Relaxed structures: GaTe

In a sheet of GaTe, every Te atom was replaced by S or Se. Each began in the structure of GaTe, and the atoms and the in-plane lattice relaxed within its symmetry.

A sheet of GaTe, relaxed in PBE (GPAW):
12
Lattice="12.1342 0.0013 0 -0.7058 4.0767 0 0 0 18.4407" pbc="T T F"
Te 5.055 2.975 6.489
Te 1.764 0.305 7.239
Te 9.039 1.565 7.341
Ga 4.342 0.752 7.851
Ga 7.153 3.338 8.125
Ga 0.823 2.242 8.891
Ga 10.605 1.836 9.55
Ga 4.276 0.74 10.316
Ga 7.086 3.326 10.589
Te 2.39 2.513 11.1
Te 9.664 3.773 11.202
Te 6.373 1.103 11.952

A sheet of GaS, relaxed in PBE (GPAW):
12
Lattice="11.0451 0.063 0 -0.6217 3.5909 0 0 0 17.9322" pbc="T T F"
S 4.679 2.659 6.395
S 1.747 0.302 7.218
S 8.183 1.417 7.321
Ga 4.058 0.703 7.588
Ga 6.482 2.972 7.9
Ga 0.863 1.999 8.645
Ga 9.56 1.655 9.287
Ga 3.941 0.682 10.032
Ga 6.365 2.951 10.344
S 2.24 2.237 10.611
S 8.676 3.351 10.715
S 5.745 0.995 11.538

A sheet of GaSe, relaxed in PBE (GPAW):
12
Lattice="11.4248 0.0387 0 -0.652 3.7658 0 0 0 18.1852" pbc="T T F"
Se 4.81 2.772 6.436
Se 1.747 0.302 7.237
Se 8.487 1.469 7.346
Ga 4.161 0.72 7.715
Ga 6.707 3.101 8.017
Ga 0.85 2.087 8.767
Ga 9.923 1.718 9.418
Ga 4.065 0.704 10.169
Ga 6.612 3.084 10.47
Se 2.286 2.335 10.839
Se 9.026 3.502 10.948
Se 5.963 1.032 11.749

A sheet of GaSe, held on the lattice of GaTe, relaxed in PBE (GPAW):
12
Lattice="12.1341 0.0013 0 -0.7058 4.0768 0 0 0 18.4407" pbc="T T F"
Se 4.997 2.965 6.717
Se 1.883 0.326 7.533
Se 8.845 1.531 7.492
Ga 4.357 0.754 7.894
Ga 7.078 3.325 8.104
Ga 0.929 2.26 8.98
Ga 10.499 1.818 9.461
Ga 4.35 0.753 10.337
Ga 7.072 3.324 10.547
Se 2.584 2.547 10.948
Se 9.545 3.752 10.908
Se 6.431 1.113 11.723
